Relaxed structures: Mn6FePt

In Mn6FePt, one Fe atom in 4 was replaced by Co or Os. All runs used one cell of 32 atoms, in which the atoms and the lattice relaxed.

Mn6FePt (P4/mmm), spin-polarized, relaxed in PBEsol (doubtful):
{"group": "P4/mmm", "cell": {"a": 3.58, "c": 7.065}, "sites": [["Fe", "1c", 0.5, 0.5, 0], ["Mn", "1a", 0, 0, 0], ["Mn", "1b", 0, 0, 0.5], ["Mn", "4i", 0, 0.5, 0.2354], ["Pt", "1d", 0.5, 0.5, 0.5]]}

Mn6FePt (P4/mmm), spin-polarized, relaxed in r2SCAN (doubtful):
{"group": "P4/mmm", "cell": {"a": 3.823, "c": 8.102}, "sites": [["Fe", "1c", 0.5, 0.5, 0], ["Mn", "1a", 0, 0, 0], ["Mn", "1b", 0, 0, 0.5], ["Mn", "4i", 0, 0.5, 0.2435], ["Pt", "1d", 0.5, 0.5, 0.5]]}

Os substituting for Fe in Mn6FePt (P4/mmm), 1 in 4, spin-polarized, relaxed in PBEsol (doubtful):
{"group": "I4/mmm", "cell": {"a": 7.193, "c": 14.202}, "sites": [["Fe", "2a", 0, 0, 0], ["Fe", "4c", 0, 0.5, 0], ["Mn", "8f", 0.25, 0.25, 0.25], ["Mn", "8h", 0.2448, 0.2448, 0], ["Mn", "16n", 0, 0.2499, 0.118], ["Mn", "16n", 0, 0.2549, 0.3803], ["Os", "2b", 0, 0, 0.5], ["Pt", "4d", 0, 0.5, 0.25], ["Pt", "4e", 0, 0, 0.2497]]}

Os substituting for Fe in Mn6FePt (P4/mmm), 1 in 4, spin-polarized, relaxed in r2SCAN (doubtful):
{"group": "I4/mmm", "cell": {"a": 7.678, "c": 15.424}, "sites": [["Fe", "2a", 0, 0, 0], ["Fe", "4c", 0, 0.5, 0], ["Mn", "8f", 0.25, 0.25, 0.25], ["Mn", "8h", 0.248, 0.248, 0], ["Mn", "16n", 0, 0.2474, 0.1198], ["Mn", "16n", 0, 0.2524, 0.3803], ["Os", "2b", 0, 0, 0.5], ["Pt", "4d", 0, 0.5, 0.25], ["Pt", "4e", 0, 0, 0.2522]]}
